Relaxed structures: SrAgCuSi

Films of SrAgCuSi with (11-20) faces were cut to different thicknesses. Each has the bulk's composition, and bare surfaces. Indices refer to the conventional cell of the ordered crystal (R3m). The in-plane lattice was held at the bulk's, and all atoms relaxed.

The (11-20) surface of SrAgCuSi (R3m), 4.2 Å film, relaxed in LDA (VASP):
8
Lattice="7.1607 0.0011 0 -2.1998 5.3546 0 0 0 15.1074" pbc="T T F"
Ag 4.813 0.599 6.302
Sr 2.406 2.607 6.632
Si -1.11 2.798 6.618
Cu 0.232 4.706 6.644
Si 3.57 0.121 8.489
Cu 4.913 2.03 8.464
Sr 4.886 5.285 8.476
Ag 0.133 3.276 8.805

The (11-20) surface of SrAgCuSi (R3m), 6.3 Å film, relaxed in LDA (VASP):
12
Lattice="7.1607 0.0011 0 -2.1998 5.3546 0 0 0 17.2148" pbc="T T F"
Sr 2.635 2.72 5.968
Ag 4.654 0.594 6.695
Cu 0.332 4.519 7.001
Si -1.047 2.696 7.165
Si 2.788 0.765 8.607
Cu 4.332 2.41 8.607
Ag 1.161 2.653 8.607
Sr 4.757 5.249 8.607
Si -1.047 2.696 10.05
Cu 0.332 4.519 10.214
Ag 4.654 0.594 10.52
Sr 2.635 2.72 11.247

The (11-20) surface of SrAgCuSi (R3m), 8.4 Å film, relaxed in LDA (VASP):
16
Lattice="7.1607 0.0011 0 -2.1998 5.3546 0 0 0 19.3222" pbc="T T F"
Ag 4.767 0.61 6.422
Sr 2.427 2.574 6.357
Si -1.041 2.728 6.586
Cu 0.322 4.609 6.628
Sr 4.973 5.312 8.436
Si 3.312 0.288 8.557
Cu 4.908 2.149 8.587
Ag 0.176 3.155 8.777
Ag 4.856 0.478 10.546
Cu 0.228 4.826 10.735
Si 5.792 2.966 10.765
Sr 2.492 2.634 10.886
Si 3.639 0.051 12.736
Cu 5.003 1.932 12.694
Ag 0.087 3.286 12.9
Sr 4.907 5.251 12.966
